Relaxed structures: La2AuCu2

One point defect at a time was put into La2AuCu2: Cu vacancy; Au vacancy; Cu interstitial. The perfect cell has 30 atoms. Its lattice was held, and the atoms relaxed.

La2AuCu2 (P4/mbm), relaxed in r2SCAN:
{"group": "P4/mbm", "cell": {"a": 7.592, "c": 3.953}, "sites": [["Au", "2b", 0, 0, 0.5], ["Cu", "4h", 0.1143, 0.3857, 0.5], ["La", "4g", 0.1831, 0.6831, 0]]}

La2AuCu2 (P4/mbm), relaxed in PBEsol:
{"group": "P4/mbm", "cell": {"a": 7.398, "c": 3.974}, "sites": [["Au", "2b", 0, 0, 0.5], ["Cu", "4h", 0.1176, 0.3824, 0.5], ["La", "4g", 0.1803, 0.6803, 0]]}

A neutral Cu vacancy in La2AuCu2 (P4/mbm), 30-atom cell, relaxed in r2SCAN:
{"group": "Amm2", "cell": {"a": 11.86, "b": 10.736, "c": 10.736}, "sites": [["Au", "4d", 0, 0.2387, 0.2388], ["Au", "8f", 0.3309, 0.25, 0.7482], ["Cu", "2a", 0, 0, 0.1027], ["Cu", "4c", 0.3338, 0, 0.887], ["Cu", "4c", 0.334, 0, 0.115], ["Cu", "4d", 0, 0.1139, 0.504], ["Cu", "8f", 0.3288, 0.1138, 0.5056], ["La", "2b", 0.5, 0, 0.321], ["La", "2b", 0.5, 0, 0.6848], ["La", "4c", 0.1627, 0, 0.6904], ["La", "4c", 0.1651, 0, 0.3167], ["La", "4e", 0.5, 0.1851, 0.0014], ["La", "8f", 0.1661, 0.1834, 0.9972]]}

A neutral Cu vacancy in La2AuCu2 (P4/mbm), 30-atom cell, relaxed in PBEsol:
{"group": "Amm2", "cell": {"a": 11.922, "b": 10.463, "c": 10.463}, "sites": [["Au", "4d", 0, 0.2394, 0.2415], ["Au", "8f", 0.3311, 0.2499, 0.2494], ["Cu", "2a", 0, 0, 0.1062], ["Cu", "4c", 0.3331, 0, 0.8832], ["Cu", "4c", 0.3345, 0, 0.1179], ["Cu", "4d", 0, 0.1175, 0.5013], ["Cu", "8f", 0.3287, 0.117, 0.5054], ["La", "2b", 0.5, 0, 0.3238], ["La", "2b", 0.5, 0, 0.6822], ["La", "4c", 0.1609, 0, 0.688], ["La", "4c", 0.1658, 0, 0.3187], ["La", "4e", 0.5, 0.1826, 0.0006], ["La", "8f", 0.1661, 0.1804, 0.9963]]}

A neutral Au vacancy in La2AuCu2 (P4/mbm), 30-atom cell, relaxed in r2SCAN:
{"group": "P4/m", "cell": {"a": 7.592, "c": 11.86}, "sites": [["Au", "1c", 0.5, 0.5, 0], ["Au", "2g", 0, 0, 0.3299], ["Au", "2h", 0.5, 0.5, 0.3319], ["Cu", "4j", 0.1287, 0.403, 0], ["Cu", "8l", 0.1145, 0.3854, 0.3338], ["La", "4k", 0.183, 0.6826, 0.5], ["La", "8l", 0.1841, 0.68, 0.1697]]}

A neutral Au vacancy in La2AuCu2 (P4/mbm), 30-atom cell, relaxed in PBEsol:
{"group": "P4/m", "cell": {"a": 7.398, "c": 11.922}, "sites": [["Au", "1c", 0.5, 0.5, 0], ["Au", "2g", 0, 0, 0.3318], ["Au", "2h", 0.5, 0.5, 0.332], ["Cu", "4j", 0.1318, 0.3999, 0], ["Cu", "8l", 0.118, 0.3826, 0.3336], ["La", "4k", 0.1807, 0.6804, 0.5], ["La", "8l", 0.1807, 0.6785, 0.1694]]}

A neutral Cu interstitial in La2AuCu2 (P4/mbm), 30-atom cell, relaxed in r2SCAN:
31
Lattice="7.5915 0 0 0 7.5915 0 0 0 11.8603" pbc="T T T"
La 2.259 1.308 0
La 6.081 2.611 0
La 2.135 4.395 0
La 5.138 6.408 0
Cu 0.588 6.585 0
Cu 7.127 4.981 1.643
Cu 2.681 6.736 1.778
Cu 4.537 0.906 2.003
Au 7.347 0.203 2.148
Cu 0.652 2.828 2.065
Au 3.921 3.64 2.273
La 1.399 5.191 3.929
La 5.114 6.17 3.871
La 2.331 1.358 4.024
La 6.138 2.453 4.043
Cu 4.653 0.772 5.93
Cu 0.825 2.994 5.93
Au 3.665 3.836 5.93
Cu 6.769 4.824 5.93
Cu 2.92 6.65 5.93
Au 7.506 7.56 5.93
La 2.331 1.358 7.836
La 6.138 2.453 7.818
La 1.399 5.191 7.932
La 5.114 6.17 7.989
Au 3.921 3.64 9.587
Au 7.347 0.203 9.712
Cu 0.652 2.828 9.796
Cu 4.537 0.906 9.857
Cu 2.681 6.736 10.083
Cu 7.127 4.981 10.217

A neutral Cu interstitial in La2AuCu2 (P4/mbm), 30-atom cell, relaxed in PBEsol:
31
Lattice="7.3984 0 0 0 7.3984 0 0 0 11.9222" pbc="T T T"
La 2.246 1.266 0
La 5.979 2.492 0
La 2.042 4.291 0
La 4.931 6.196 0
Cu 0.462 6.43 0
Cu 6.881 4.829 1.705
Cu 2.561 6.544 1.844
Cu 4.448 0.89 2.01
Cu 0.714 2.738 2.08
Au 7.211 0.163 2.21
Au 3.818 3.595 2.251
La 4.963 6.041 3.887
La 6.006 2.429 4.027
La 1.317 5.057 3.988
La 2.318 1.326 4.053
Au 7.339 0.015 5.961
Cu 4.591 0.793 5.961
Cu 0.811 2.877 5.961
Au 3.625 3.738 5.961
Cu 6.516 4.694 5.961
Cu 2.835 6.484 5.961
La 2.318 1.326 7.869
La 6.006 2.429 7.895
La 1.317 5.057 7.934
La 4.963 6.041 8.035
Au 7.211 0.163 9.712
Au 3.818 3.595 9.671
Cu 0.714 2.738 9.842
Cu 4.448 0.89 9.913
Cu 2.561 6.544 10.078
Cu 6.881 4.829 10.217
